Computed properties of W2Ru3Pt3 (P-6m2)

This crystal was built from W2Ru3Ir3 (P-6m2) by replacing Ir by Pt.

Our DFT code relaxed the cell in r2SCAN, with our DFT code's soft PAW datasets, plane waves to 500 eV, Gaussian smearing of 0.1 eV. A copy was also relaxed with the hybrid HSE06 (our DFT code) and PBEsol (our DFT code).

Computing times, on virtual CPUs of a shared AMD EPYC server
Method | k-points | One run
r2SCAN (our DFT code) | 8×8×9 | 62 s on 1 CPU
PBEsol (our DFT code) | 8×8×9 | 48 s on 1 CPU
MS2 (VASP) | 8×8×9 | not given
HSE06 (our DFT code) | 7×7×7 | 48 s on 8 CPUs
One run is the wall time to compute the 8-atom cell from scratch, at fixed geometry with those k-points, plus any analysis of its bands, orbitals and charges, which differs between methods.

The resistivity is only the part that phonons cause in a perfect, ordered crystal, by the Boltzmann equation with harmonic phonons and no thermal expansion. In tests, half of 74 compounds measured 1.1 to 2 times r2SCAN's value, or 1.2 to 2.1 times PBEsol's, in part from their defects. A quarter measured more, carbides often several times as much, and a few about a third less than was computed. Spin-orbit coupling is left out, and can matter with Pt or W: in tests with Ta, W, Re, Ir and Pt, leaving it out put the resistivity 4 to 36% low. The mean over directions is the inverse of the mean conductivity, and is near a polycrystal's value. HSE06 tends to make a metal's bands too wide and its moments too large, so a GGA is often nearer to measurement.

data_W2Ru3Pt3
_symmetry_space_group_name_H-M 'P-6m2'
_symmetry_Int_Tables_number 187
_cell_length_a 5.536
_cell_length_b 5.536
_cell_length_c 4.388
_cell_angle_alpha 90
_cell_angle_beta 90
_cell_angle_gamma 120
loop_
_atom_site_label
_atom_site_fract_x
_atom_site_fract_y
_atom_site_fract_z
Ru1 0.1662 0.3324 0
W1 0.6667 0.3333 0
W2 0 0 0.5
Pt1 0.0011 0.5006 0.5

Property | r2SCAN | HSE06 | PBEsol
Formation energy (eV/atom) | −0.175 | −0.213 | −0.197
Volume per atom (Å³) | 14.56 | 14.35 | 14.37
Resistivity from phonons at 300 K (mean over directions), in μΩ cm | 25.7 | n/a | 22.5
Bulk modulus (GPa) | n/a | n/a | 334

It has no band gap in r2SCAN, and the states at the Fermi level are mainly Ru d and Pt d. It has none in HSE06 either.

At 0 K, r2SCAN finds no imaginary vibration in a supercell of 96 atoms.